Relaxed structures: In2GaAlN4

Films of In2GaAlN4 with (010) faces were cut to different thicknesses. Each has the bulk's composition, and bare surfaces. Indices refer to the conventional cell of the ordered crystal (Cm). The in-plane lattice was held at the bulk's, and all atoms relaxed.

In2GaAlN4 (Cm), relaxed in PBE (VASP):
{"group": "Cm", "cell": {"a": 12.361, "b": 3.361, "c": 5.865, "beta": 117.7}, "sites": [["Al", "2a", 0.2473, 0.5, 0.4118], ["Ga", "2a", 0.0059, 0, 0.3424], ["In", "2a", 0.2554, 0, 0.926], ["In", "2a", 0.4942, 0, 0.8262], ["N", "2a", 0.061, 0, 0.7098], ["N", "2a", 0.0679, 0.5, 0.247], ["N", "2a", 0.296, 0, 0.601], ["N", "2a", 0.3222, 0.5, 0.186]]}

The (010) surface of In2GaAlN4 (Cm), 5.0 Å film, relaxed in PBE (VASP):
24
Lattice="10.9454 0 0 -0.0646 5.8651 0 0 0 16.3608" pbc="T T F"
N 6.027 4.83 6.331
N 3.526 0.849 6.477
N 8.806 1.153 6.534
In 10.863 0.905 6.558
N 0.797 4.898 6.572
In 8.078 5.025 6.57
Ga 5.365 0.66 6.72
Al 2.593 5.134 6.779
N 6.25 1.758 8.18
In 2.781 2.002 8.18
Al 8.252 1.954 8.18
N 0.66 2.14 8.18
In 5.476 3.799 8.18
N 8.953 3.772 8.18
Ga 0.041 3.97 8.18
N 3.309 4.08 8.18
Ga 5.365 0.66 9.641
Al 2.593 5.134 9.582
In 10.863 0.905 9.803
N 8.806 1.153 9.827
N 0.797 4.898 9.788
In 8.078 5.025 9.791
N 3.526 0.849 9.884
N 6.027 4.83 10.03

The (010) surface of In2GaAlN4 (Cm), 6.7 Å film, relaxed in PBE (VASP):
32
Lattice="10.9454 0 0 -0.0646 5.8651 0 0 0 18.0412" pbc="T T F"
N 5.99 4.905 6.26
N 8.812 1.117 6.47
In 8.049 5.009 6.506
N 3.514 0.83 6.582
In 10.854 0.851 6.611
N 0.824 4.874 6.676
Ga 5.366 0.72 6.771
Al 2.592 5.135 6.965
Al 8.221 1.967 8.038
N 8.939 3.768 8.048
N 6.24 1.84 8.12
Ga 0.01 3.889 8.133
In 5.447 3.867 8.058
In 2.772 2.002 8.198
N 0.646 2.066 8.204
N 3.297 4.079 8.325
N 8.802 1.147 9.716
In 8.212 4.934 9.843
N 6.087 4.999 9.837
Ga 5.515 0.957 9.908
N 0.735 4.772 9.921
N 3.498 0.835 9.993
In 0.006 0.934 9.983
Al 2.716 4.9 10.003
Al 8.097 2.202 11.076
Ga 10.807 3.652 11.271
N 6.329 1.942 11.365
In 5.349 3.784 11.43
In 2.609 2.077 11.536
N 8.954 3.763 11.459
N 3.307 4.05 11.571
N 0.55 1.973 11.781

The (010) surface of In2GaAlN4 (Cm), 8.4 Å film, relaxed in PBE (VASP):
40
Lattice="10.9454 0 0 -0.0646 5.8651 0 0 0 19.7217" pbc="T T F"
N 5.996 4.868 6.281
N 3.535 0.832 6.491
In 10.829 0.876 6.566
N 8.78 1.102 6.584
N 0.81 4.907 6.631
In 8.043 4.987 6.572
Ga 5.372 0.689 6.772
Al 2.593 5.145 6.875
In 2.773 1.997 8.117
N 0.651 2.119 8.122
N 8.948 3.748 8.114
In 5.438 3.841 8.091
Ga 0.025 3.945 8.146
N 6.229 1.806 8.178
Al 8.208 1.95 8.167
N 3.281 4.079 8.247
N 3.496 0.848 9.861
Ga 5.511 0.896 9.861
In 10.924 1.034 9.861
N 8.744 1.173 9.861
N 0.692 4.835 9.861
Al 2.678 4.929 9.861
N 6.096 4.917 9.861
In 8.244 4.888 9.861
N 6.229 1.806 11.543
N 3.281 4.079 11.475
Al 8.208 1.95 11.555
In 2.773 1.997 11.605
N 0.651 2.119 11.6
N 8.948 3.748 11.608
In 5.438 3.841 11.631
Ga 0.025 3.945 11.575
Al 2.593 5.145 12.847
Ga 5.372 0.689 12.95
N 8.78 1.102 13.138
N 0.81 4.907 13.091
In 8.043 4.987 13.15
N 3.535 0.832 13.231
In 10.829 0.876 13.156
N 5.996 4.868 13.44
